Relaxed structures: HfZr5N3

One point defect at a time was put into HfZr5N3: Zr vacancy (site 3 of 4); Hf vacancy. The perfect cell has 36 atoms. Its lattice was held, and the atoms relaxed.

A neutral Zr vacancy (site 3 of 4) in HfZr5N3 (Cmmm), 36-atom cell, relaxed in r2SCAN:
35
Lattice="0 0 -6.5849 -7.6618 0 0 -3.8309 11.4247 0" pbc="T T T"
Zr -9.209 7.65 -4.991
Zr -6.115 7.65 -4.991
N -3.831 0.029 -4.909
N -7.662 3.748 -4.937
Zr -5.388 3.799 -4.941
Zr -2.274 3.799 -4.941
N -3.831 7.648 -4.919
Zr -9.903 11.397 -4.934
Zr -5.421 11.397 -4.934
N 0 0.001 -3.292
Zr -3.831 1.597 -3.292
Hf -7.662 2.242 -3.292
N -3.831 3.841 -3.292
Zr -7.662 5.396 -3.292
Zr -3.831 6.086 -3.292
N -7.662 7.715 -3.292
Hf -3.831 9.168 -3.292
Zr -7.662 9.947 -3.292
N -3.831 0.029 -1.676
N -3.831 7.648 -1.666
Zr -9.903 11.397 -1.651
Zr -5.421 11.397 -1.651
N -7.662 3.748 -1.648
Zr -5.388 3.799 -1.644
Zr -2.274 3.799 -1.644
Zr -9.209 7.65 -1.594
Zr -6.115 7.65 -1.594
Zr -3.831 1.495 0
Hf -7.662 2.206 0
N -3.831 3.798 0
Zr -7.662 5.318 0
Zr -3.831 6.075 0
N -7.662 7.594 0
Hf -3.831 9.135 0
N -3.831 11.351 0

A neutral Zr vacancy (site 3 of 4) in HfZr5N3 (Cmmm), 36-atom cell, relaxed in PBEsol:
35
Lattice="0 0 -6.5296 -7.5967 0 0 -3.7984 11.337 0" pbc="T T T"
N -3.798 0.03 -4.865
N -7.597 3.728 -4.895
Zr -5.344 3.768 -4.898
Zr -2.253 3.768 -4.898
Zr -9.131 7.594 -4.943
Zr -6.063 7.594 -4.943
N -3.798 7.585 -4.883
Zr -9.818 11.308 -4.895
Zr -5.376 11.308 -4.895
N 0 -0.001 -3.265
Zr -3.798 1.588 -3.265
Hf -7.597 2.221 -3.265
N -3.798 3.817 -3.265
Zr -7.597 5.348 -3.265
Zr -3.798 6.042 -3.265
N -7.597 7.628 -3.265
Hf -3.798 9.104 -3.265
Zr -7.597 9.853 -3.265
N -3.798 0.03 -1.665
N -7.597 3.728 -1.635
Zr -5.344 3.768 -1.632
Zr -2.253 3.768 -1.632
Zr -9.131 7.594 -1.586
Zr -6.063 7.594 -1.586
N -3.798 7.585 -1.646
Zr -9.818 11.308 -1.634
Zr -5.376 11.308 -1.634
Zr -3.798 1.486 0
Hf -7.597 2.192 0
N -3.798 3.766 0
Zr -7.597 5.281 0
Zr -3.798 6.024 0
N -7.597 7.546 0
Hf -3.798 9.075 0
N -3.798 11.277 0

A neutral Hf vacancy in HfZr5N3 (Cmmm), 36-atom cell, relaxed in r2SCAN:
35
Lattice="0 0 -6.5849 -7.6618 0 0 -3.8309 11.4247 0" pbc="T T T"
Zr -6.118 0.008 -4.986
Zr -1.544 0.008 -4.986
N -7.662 3.807 -4.891
Zr -5.419 3.785 -4.929
Zr -2.243 3.785 -4.929
Zr -9.218 7.621 -4.944
Zr -6.106 7.621 -4.944
N -3.831 7.646 -4.933
N -7.662 11.416 -4.925
N -7.662 0.111 -3.292
Zr -3.831 1.551 -3.292
Hf -7.662 2.332 -3.292
N -3.831 3.819 -3.292
Zr -7.662 5.403 -3.292
Zr -3.831 6.073 -3.292
N -7.662 7.644 -3.292
Hf -3.831 9.216 -3.292
Zr -7.662 9.884 -3.292
N -7.662 3.807 -1.694
Zr -5.419 3.785 -1.656
Zr -2.243 3.785 -1.656
N -3.831 7.646 -1.651
N -7.662 11.416 -1.66
Zr -6.118 0.008 -1.599
Zr -1.544 0.008 -1.599
Zr -9.218 7.621 -1.641
Zr -6.106 7.621 -1.641
Zr -3.831 1.51 0
N -3.831 3.744 0
Zr -7.662 5.29 0
Zr -3.831 6.035 0
N -7.662 7.591 0
Hf -3.831 9.134 0
Zr -7.662 9.865 0
N -3.831 11.377 0

A neutral Hf vacancy in HfZr5N3 (Cmmm), 36-atom cell, relaxed in PBEsol:
35
Lattice="0 0 -6.5296 -7.5967 0 0 -3.7984 11.337 0" pbc="T T T"
Zr -6.064 0.013 -4.94
Zr -1.532 0.013 -4.94
N -7.597 3.782 -4.85
Zr -5.376 3.753 -4.892
Zr -2.221 3.753 -4.892
Zr -9.142 7.561 -4.899
Zr -6.051 7.561 -4.899
N -3.798 7.582 -4.893
N -7.597 11.329 -4.887
N -7.597 0.082 -3.265
Zr -3.798 1.547 -3.265
Hf -7.597 2.295 -3.265
N -3.798 3.79 -3.265
Zr -7.597 5.363 -3.265
Zr -3.798 6.023 -3.265
N -7.597 7.588 -3.265
Hf -3.798 9.143 -3.265
Zr -7.597 9.81 -3.265
N -7.597 3.782 -1.679
Zr -6.064 0.013 -1.59
Zr -1.532 0.013 -1.59
Zr -5.376 3.753 -1.638
Zr -2.221 3.753 -1.638
Zr -9.142 7.561 -1.63
Zr -6.051 7.561 -1.63
N -3.798 7.582 -1.637
N -7.597 11.329 -1.642
Zr -3.798 1.509 0
N -3.798 3.726 0
Zr -7.597 5.252 0
Zr -3.798 5.991 0
N -7.597 7.53 0
Hf -3.798 9.07 0
Zr -7.597 9.785 0
N -3.798 11.306 0
